Relaxed structures: FeAl

A uniaxial stress strained FeAl along [001]. Positive strain is tensile. The atoms and the rest of the lattice relaxed, so that the only stress is the imposed one.

FeAl (Pm-3m), -2% uniaxial strain along [001], spin-polarized, relaxed in PBEsol (VASP):
{"group": "P4/mmm", "cell": {"a": 2.866, "c": 2.789}, "sites": [["Al", "1a", 0, 0, 0], ["Fe", "1d", 0.5, 0.5, 0.5]]}

FeAl (Pm-3m), -1% uniaxial strain along [001], spin-polarized, relaxed in PBEsol (VASP):
{"group": "P4/mmm", "cell": {"a": 2.856, "c": 2.818}, "sites": [["Al", "1a", 0, 0, 0], ["Fe", "1d", 0.5, 0.5, 0.5]]}

FeAl (Pm-3m), +1% uniaxial strain along [001], spin-polarized, relaxed in PBEsol (VASP):
{"group": "P4/mmm", "cell": {"a": 2.837, "c": 2.874}, "sites": [["Al", "1a", 0, 0, 0], ["Fe", "1d", 0.5, 0.5, 0.5]]}

FeAl (Pm-3m), +2% uniaxial strain along [001], spin-polarized, relaxed in PBEsol (VASP):
{"group": "P4/mmm", "cell": {"a": 2.827, "c": 2.903}, "sites": [["Al", "1a", 0, 0, 0], ["Fe", "1d", 0.5, 0.5, 0.5]]}

FeAl (Pm-3m), +2% uniaxial strain along [001], other dimensions held, spin-polarized, relaxed in PBEsol (VASP):
{"group": "P4/mmm", "cell": {"a": 2.846, "c": 2.903}, "sites": [["Al", "1a", 0, 0, 0], ["Fe", "1d", 0.5, 0.5, 0.5]]}
